Relaxed structures: WAlS4

Shear strain was applied to WAlS4 between [100] and [001]. The strain is the decrease of the right angle between them, in hundredths of a radian. Only the atoms relaxed in the strained cells.

WAlS4 (Cmmm), relaxed in optPBE-vdW (VASP):
{"group": "Cmmm", "cell": {"a": 7.969, "b": 8.485, "c": 3.458}, "sites": [["Al", "2a", 0, 0, 0], ["S", "4h", 0.1967, 0, 0.5], ["S", "4i", 0, 0.3019, 0], ["W", "2c", 0, 0.5, 0.5]]}

WAlS4 (Cmmm), relaxed in LDA (Quantum ESPRESSO):
{"group": "Cmmm", "cell": {"a": 7.833, "b": 8.245, "c": 3.368}, "sites": [["Al", "2a", 0, 0, 0], ["S", "4h", 0.1987, 0, 0.5], ["S", "4i", 0, 0.298, 0], ["W", "2c", 0, 0.5, 0.5]]}

WAlS4 (Cmmm), +1.8% shear strain between [100] and [001], relaxed in PBEsol (our DFT code):
{"group": "C2/m", "cell": {"a": 7.894, "b": 8.334, "c": 3.392, "beta": 91.03}, "sites": [["Al", "2a", 0, 0, 0], ["S", "4g", 0, 0.2993, 0], ["S", "4i", 0.1988, 0, 0.5025], ["W", "2d", 0, 0.5, 0.5]]}

WAlS4 (Cmmm), +1.8% shear strain between [100] and [001], relaxed in optPBE-vdW (VASP):
{"group": "C2/m", "cell": {"a": 7.969, "b": 8.486, "c": 3.458, "beta": 91.03}, "sites": [["Al", "2a", 0, 0, 0], ["S", "4g", 0, 0.3019, 0], ["S", "4i", 0.1967, 0, 0.502], ["W", "2d", 0, 0.5, 0.5]]}

WAlS4 (Cmmm), +1.8% shear strain between [100] and [001], relaxed in r2SCAN (our DFT code):
{"group": "C2/m", "cell": {"a": 7.913, "b": 8.428, "c": 3.427, "beta": 91.03}, "sites": [["Al", "2a", 0, 0, 0], ["S", "4g", 0, 0.3025, 0], ["S", "4i", 0.1967, 0, 0.502], ["W", "2d", 0, 0.5, 0.5]]}

WAlS4 (Cmmm), +1.8% shear strain between [100] and [001], relaxed in HSE06 (our DFT code):
{"group": "C2/m", "cell": {"a": 7.899, "b": 8.438, "c": 3.406, "beta": 91.03}, "sites": [["Al", "2a", 0, 0, 0], ["S", "4g", 0, 0.3031, 0], ["S", "4i", 0.197, 0, 0.5021], ["W", "2d", 0, 0.5, 0.5]]}

WAlS4 (Cmmm), +1.8% shear strain between [100] and [001], relaxed in optB88-vdW (CP2K):
{"group": "C2/m", "cell": {"a": 7.933, "b": 8.453, "c": 3.453, "beta": 91.03}, "sites": [["Al", "2a", 0, 0, 0], ["S", "4g", 0, 0.3022, 0], ["S", "4i", 0.1962, 0, 0.5019], ["W", "2d", 0, 0.5, 0.5]]}

WAlS4 (Cmmm), +3.6% shear strain between [100] and [001], relaxed in PBEsol (our DFT code):
{"group": "C2/m", "cell": {"a": 7.895, "b": 8.334, "c": 3.392, "beta": 92.06}, "sites": [["Al", "2a", 0, 0, 0], ["S", "4g", 0, 0.2993, 0], ["S", "4i", 0.1989, 0, 0.505], ["W", "2d", 0, 0.5, 0.5]]}

WAlS4 (Cmmm), +3.6% shear strain between [100] and [001], relaxed in optPBE-vdW (VASP):
{"group": "C2/m", "cell": {"a": 7.97, "b": 8.486, "c": 3.458, "beta": 92.06}, "sites": [["Al", "2a", 0, 0, 0], ["S", "4g", 0, 0.3019, 0], ["S", "4i", 0.1968, 0, 0.5041], ["W", "2d", 0, 0.5, 0.5]]}

WAlS4 (Cmmm), +3.6% shear strain between [100] and [001], relaxed in r2SCAN (our DFT code):
{"group": "C2/m", "cell": {"a": 7.914, "b": 8.428, "c": 3.428, "beta": 92.06}, "sites": [["Al", "2a", 0, 0, 0], ["S", "4g", 0, 0.3025, 0], ["S", "4i", 0.1967, 0, 0.504], ["W", "2d", 0, 0.5, 0.5]]}

WAlS4 (Cmmm), +3.6% shear strain between [100] and [001], relaxed in HSE06 (our DFT code):
{"group": "C2/m", "cell": {"a": 7.9, "b": 8.438, "c": 3.407, "beta": 92.06}, "sites": [["Al", "2a", 0, 0, 0], ["S", "4g", 0, 0.3032, 0], ["S", "4i", 0.197, 0, 0.5042], ["W", "2d", 0, 0.5, 0.5]]}

WAlS4 (Cmmm), +3.6% shear strain between [100] and [001], relaxed in optB88-vdW (CP2K):
{"group": "C2/m", "cell": {"a": 7.934, "b": 8.453, "c": 3.454, "beta": 92.06}, "sites": [["Al", "2a", 0, 0, 0], ["S", "4g", 0, 0.3023, 0], ["S", "4i", 0.1963, 0, 0.5039], ["W", "2d", 0, 0.5, 0.5]]}

WAlS4 (Cmmm), +5.4% shear strain between [100] and [001], relaxed in PBEsol (our DFT code):
{"group": "C2/m", "cell": {"a": 7.897, "b": 8.334, "c": 3.393, "beta": 93.09}, "sites": [["Al", "2a", 0, 0, 0], ["S", "4g", 0, 0.2993, 0], ["S", "4i", 0.1989, 0, 0.5075], ["W", "2d", 0, 0.5, 0.5]]}

WAlS4 (Cmmm), +5.4% shear strain between [100] and [001], relaxed in optPBE-vdW (VASP):
{"group": "C2/m", "cell": {"a": 7.971, "b": 8.486, "c": 3.459, "beta": 93.09}, "sites": [["Al", "2a", 0, 0, 0], ["S", "4g", 0, 0.302, 0], ["S", "4i", 0.1968, 0, 0.5062], ["W", "2d", 0, 0.5, 0.5]]}

WAlS4 (Cmmm), +5.4% shear strain between [100] and [001], relaxed in LDA (Quantum ESPRESSO):
{"group": "C2/m", "cell": {"a": 7.839, "b": 8.241, "c": 3.369, "beta": 93.09}, "sites": [["Al", "2a", 0, 0, 0], ["S", "4g", 0, 0.298, 0], ["S", "4i", 0.1988, 0, 0.508], ["W", "2d", 0, 0.5, 0.5]]}

WAlS4 (Cmmm), +5.4% shear strain between [100] and [001], relaxed in r2SCAN (our DFT code):
{"group": "C2/m", "cell": {"a": 7.915, "b": 8.428, "c": 3.429, "beta": 93.09}, "sites": [["Al", "2a", 0, 0, 0], ["S", "4g", 0, 0.3026, 0], ["S", "4i", 0.1968, 0, 0.506], ["W", "2d", 0, 0.5, 0.5]]}

WAlS4 (Cmmm), +5.4% shear strain between [100] and [001], relaxed in HSE06 (our DFT code):
{"group": "C2/m", "cell": {"a": 7.902, "b": 8.438, "c": 3.407, "beta": 93.09}, "sites": [["Al", "2a", 0, 0, 0], ["S", "4g", 0, 0.3032, 0], ["S", "4i", 0.197, 0, 0.5064], ["W", "2d", 0, 0.5, 0.5]]}

WAlS4 (Cmmm), +5.4% shear strain between [100] and [001], relaxed in optB88-vdW (CP2K):
{"group": "C2/m", "cell": {"a": 7.936, "b": 8.453, "c": 3.454, "beta": 93.09}, "sites": [["Al", "2a", 0, 0, 0], ["S", "4g", 0, 0.3023, 0], ["S", "4i", 0.1963, 0, 0.5059], ["W", "2d", 0, 0.5, 0.5]]}
